Cubic Fe20In3C6 from first principles

The starting structure is that of Co20In3B6 (Fm-3m), with Co replaced by Fe, and B replaced by C.

VASP relaxed the atoms and the lattice in PBE, with PBE PAW potentials (C, Fe_pv, In_d), a 520 eV cutoff, Gaussian smearing of 0.1 eV and 4×4×4 k-points along the computed cell's own vectors. The spins are collinear and spin–orbit coupling is left out, so no moment has an orbital part. An atom's moment is the part within a sphere round it, so the atoms' moments needn't add up to the cell's. In a test, such moments on V to Ni lay typically 0.2 to 0.4 μB from measured ordered moments.

Computing times, on virtual CPUs of a shared Intel Xeon server
Method | k-points | Work | Runs | Total CPU time
PBE (VASP) | 4×4×4 | 1 cell of 29 atoms, relaxed | 2 | 68 min
A total includes any relaxation, mostly from another method's geometry, and further runs for band edges, spin states, other properties or references, whose cells and meshes can differ.

The PBE formation energy is against the pure elements, each relaxed by the same method, and has no fitted corrections. In a test on known compounds, such values lay typically 0.05 eV per atom from measured enthalpies, and over 0.18 in one case of ten.

The crystal is cubic, Fm-3m (No. 225), with a = 10.711 Å. These and the sites are of the conventional cell, and the computed one has 29 atoms.

Element | Site | Position | Spin moment in PBE (μB)
C | 24e | 0, 0, 0.2813 | −0.11
Fe | 32f | 0.1105, 0.1105, 0.3895 | 1.57
Fe | 48h | 0, 0.1724, 0.1724 | 2.31
In | 4a | 0, 0, 0 | −0.12
In | 8c | 1/4, 1/4, 1/4 | −0.11

Property | Method and value
Net spin moment of the 29-atom cell | PBE gives 38.82 μB
Formation energy | PBE gives 0.113 eV/atom
Volume | PBE gives 10.59 Å³ per atom

In PBE the state given has parallel spins, and no gap or one of under 0.1 eV. Its spins started with sizes of 3 μB on Fe. The crystal was relaxed from a start with parallel spins. No other order was tried, so the true one is left open. The relaxation kept the symmetry of the atoms and their starting spins. Any distortions of under 0.02 Å were then averaged out.

As the formation energy is positive, the crystal is unstable against its elements in this method.